LaY3Ni2Si6 (P6/mmm)

The starting structure is that of La2RhSi3 (P6/mmm), with Rh replaced by Ni, and the La on one of its sites replaced by Y.

Method
VASP relaxed the atoms and the lattice in PBE, with PBE PAW potentials (Si, Ni_pv, Y_sv, La), a 520 eV cutoff, Gaussian smearing of 0.1 eV and 4×4×6 k-points along the computed cell's own vectors. The spins are collinear and spin–orbit coupling is left out, so no moment has an orbital part. An atom's moment is the part within a sphere round it, so the atoms' moments needn't add up to the cell's.

Computing times, on virtual CPUs of a shared Intel Xeon server
Method | k-points | Work | Runs | Total CPU time
PBE (VASP) | 4×4×6 | 1 cell of 12 atoms, relaxed | 6 | 3.8 h
A total includes any relaxation, mostly from another method's geometry, and further runs for band edges, spin states, other properties or references, whose cells and meshes can differ.

The PBE formation energy is against the pure elements, each relaxed by the same method, and has no fitted corrections. In a test on known compounds, such values lay typically 0.05 eV per atom from measured enthalpies, and over 0.18 in one case of ten. It doesn't show whether the crystal is stable against other compounds.

Structure
The crystal is hexagonal, P6/mmm (No. 191), with a = 7.996 Å, c = 4.152 Å. These and the sites are of the conventional cell, and the computed one has 12 atoms.

Element | Site | Position | Spin moment in PBE (μB)
Si | 6l | 0.1727, 0.3454, 0 | 0.00
Ni | 2c | 1/3, 2/3, 0 | 0.00
Y | 3g | 0, 1/2, 1/2 | 0.00
La | 1b | 0, 0, 1/2 | 0.00

Results
Property | Method and value
Net spin moment of the 12-atom cell | PBE gives 0.00 μB
Formation energy | PBE gives −0.860 eV/atom
Volume | PBE gives 19.16 Å³ per atom

In PBE the state given has no atom with a moment of 0.1 μB or more, and no gap or one of under 0.1 eV. Its spins started with sizes of 1.5 μB on Ni. The crystal was first relaxed from a start with parallel spins, and two other patterns of signs were then tried at that geometry. Both ended with much the same moments as the first. An order that wasn't tried may lie lower. The relaxation kept the symmetry of the atoms and their starting spins. Any distortions of under 0.02 Å were then averaged out.